Computed properties of BaCu2P2 (P4/nmm)

This crystal was built from BaCu2Sb2 (P4/nmm) by replacing Sb by P.

Structure relaxed by PBEsol in our DFT code. Relaxed separately: the hybrid HSE06 (our DFT code), the machine-learned potential PET-OMat-S and OFR2 (VASP).

Computing times, on virtual CPUs of a shared AMD EPYC server
Method | k-points | One run
PBEsol (our DFT code) | 7×7×3 | 25 s on 1 CPU
OFR2 (VASP) | 7×7×3 | not given
r2SCAN (VASP) | 7×7×3 | not given
HSE06 (our DFT code) | 7×7×3 | 58 s on 4 CPUs
HISS (our DFT code) | 7×7×3 | 57 s on 4 CPUs
PET-OMat-S | n/a | under 1 s on 1 CPU
One run is the wall time to compute the 10-atom cell from scratch, at fixed geometry with those k-points, plus any analysis of its bands, orbitals and charges, which differs between methods.

The formation energy's elemental references include orthorhombic P. HSE06 tends to make a metal's bands too wide and its moments too large, so a GGA is often nearer to measurement. OFR2 is an orbital-free form of r2SCAN, made for metals, which takes the density's Laplacian in place of the kinetic energy density. The density of states is a broadened average over interpolated bands, and can be 20% or more from the value at the Fermi level itself.

The crystal is tetragonal (P4/nmm). Its primitive cell in extended XYZ format, in Å:
10
Lattice="4.2319 0 0 0 4.2319 0 0 0 9.7346" pbc="T T T"
Cu 0 0 0
Cu 2.116 2.116 0
Cu 2.116 0 5.972
Cu 0 2.116 3.762
P 0 0 4.867
P 2.116 2.116 4.867
P 2.116 0 8.509
P 0 2.116 1.226
Ba 2.116 0 2.419
Ba 0 2.116 7.316

Property | PBEsol | HSE06 | PET-OMat-S | OFR2
Formation energy (eV/atom) | −0.572 | −0.551 | −0.492 | −0.576
Volume per atom (Å³) | 17.43 | 18.23 | 18.43 | 17.78
Bulk modulus (GPa) | 89 | 79 | 74 | n/a
Density of states at E_F (states/eV per atom) | 0.38 | 0.32 | n/a | 0.40
Shear modulus (GPa) | 51 | 45 | 39 | n/a
Debye temperature from elasticity (K) | 367 | 347 | 324 | n/a
Highest phonon at Γ (cm⁻¹) | 280 | 263 | 269 | n/a

It has no band gap in PBEsol, and the states at the Fermi level are mainly P p and Cu d. It has none in HSE06 or HISS either.

At 0 K, PBEsol finds no imaginary vibration at the zone centre.